Relaxed structures: MnNiAl2

In MnNiAl2, a fraction x of the Mn atoms was replaced by Co. Every composition used one cell of 16 atoms with 4 of these sites, and the atoms and the lattice relaxed.

MnNiAl2 (P4/mmm), spin-polarized, relaxed in rVV10 (our DFT code):
{"group": "P4/mmm", "cell": {"a": 2.807, "c": 6.401}, "sites": [["Al", "2g", 0, 0, 0.2393], ["Mn", "1d", 0.5, 0.5, 0.5], ["Ni", "1c", 0.5, 0.5, 0]]}

Mn3CoNi4Al8 (I4/mmm), spin-polarized, relaxed in rVV10 (our DFT code):
{"group": "I4/mmm", "cell": {"a": 5.731, "c": 12.035}, "sites": [["Al", "16m", 0.2465, 0.2465, 0.3733], ["Co", "2b", 0, 0, 0.5], ["Mn", "2a", 0, 0, 0], ["Mn", "4c", 0, 0.5, 0], ["Ni", "4d", 0, 0.5, 0.25], ["Ni", "4e", 0, 0, 0.2467]]}

Mn3CoNi4Al8 (I4/mmm), spin-polarized, relaxed in r2SCAN (our DFT code) (doubtful):
{"group": "I4/mmm", "cell": {"a": 5.668, "c": 12.355}, "sites": [["Al", "16m", 0.2463, 0.2463, 0.3684], ["Co", "2b", 0, 0, 0.5], ["Mn", "2a", 0, 0, 0], ["Mn", "4c", 0, 0.5, 0], ["Ni", "4d", 0, 0.5, 0.25], ["Ni", "4e", 0, 0, 0.2486]]}

MnCoNi2Al4 (P4/mmm), relaxed in rVV10 (our DFT code):
{"group": "P4/mmm", "cell": {"a": 4.115, "c": 5.716}, "sites": [["Al", "4i", 0, 0.5, 0.2574], ["Co", "1b", 0, 0, 0.5], ["Mn", "1d", 0.5, 0.5, 0.5], ["Ni", "1a", 0, 0, 0], ["Ni", "1c", 0.5, 0.5, 0]]}

MnCo3Ni4Al8 (I4/mmm), spin-polarized, relaxed in rVV10 (our DFT code):
{"group": "I4/mmm", "cell": {"a": 5.826, "c": 11.337}, "sites": [["Al", "16m", 0.2484, 0.2484, 0.1223], ["Co", "2b", 0, 0, 0.5], ["Co", "4c", 0, 0.5, 0], ["Mn", "2a", 0, 0, 0], ["Ni", "4d", 0, 0.5, 0.25], ["Ni", "4e", 0, 0, 0.2539]]}

MnCo3Ni4Al8 (I4/mmm), spin-polarized, relaxed in r2SCAN (our DFT code) (doubtful):
{"group": "I4/mmm", "cell": {"a": 5.798, "c": 11.378}, "sites": [["Al", "16m", 0.2413, 0.2413, 0.3742], ["Co", "2b", 0, 0, 0.5], ["Co", "4c", 0, 0.5, 0], ["Mn", "2a", 0, 0, 0], ["Ni", "4d", 0, 0.5, 0.25], ["Ni", "4e", 0, 0, 0.2414]]}

CoNiAl2 (P4/mmm), spin-polarized, relaxed in PBEsol (VASP):
{"group": "P4/mmm", "cell": {"a": 2.857, "c": 5.653}, "sites": [["Al", "2g", 0, 0, 0.2544], ["Co", "1d", 0.5, 0.5, 0.5], ["Ni", "1c", 0.5, 0.5, 0]]}

CoNiAl2 (P4/mmm), spin-polarized, relaxed in rVV10 (our DFT code):
{"group": "P4/mmm", "cell": {"a": 2.897, "c": 5.709}, "sites": [["Al", "2g", 0, 0, 0.2546], ["Co", "1d", 0.5, 0.5, 0.5], ["Ni", "1c", 0.5, 0.5, 0]]}

CoNiAl2 (P4/mmm), spin-polarized, relaxed in r2SCAN (our DFT code) (doubtful):
{"group": "P4/mmm", "cell": {"a": 2.866, "c": 5.65}, "sites": [["Al", "2g", 0, 0, 0.2555], ["Co", "1d", 0.5, 0.5, 0.5], ["Ni", "1c", 0.5, 0.5, 0]]}
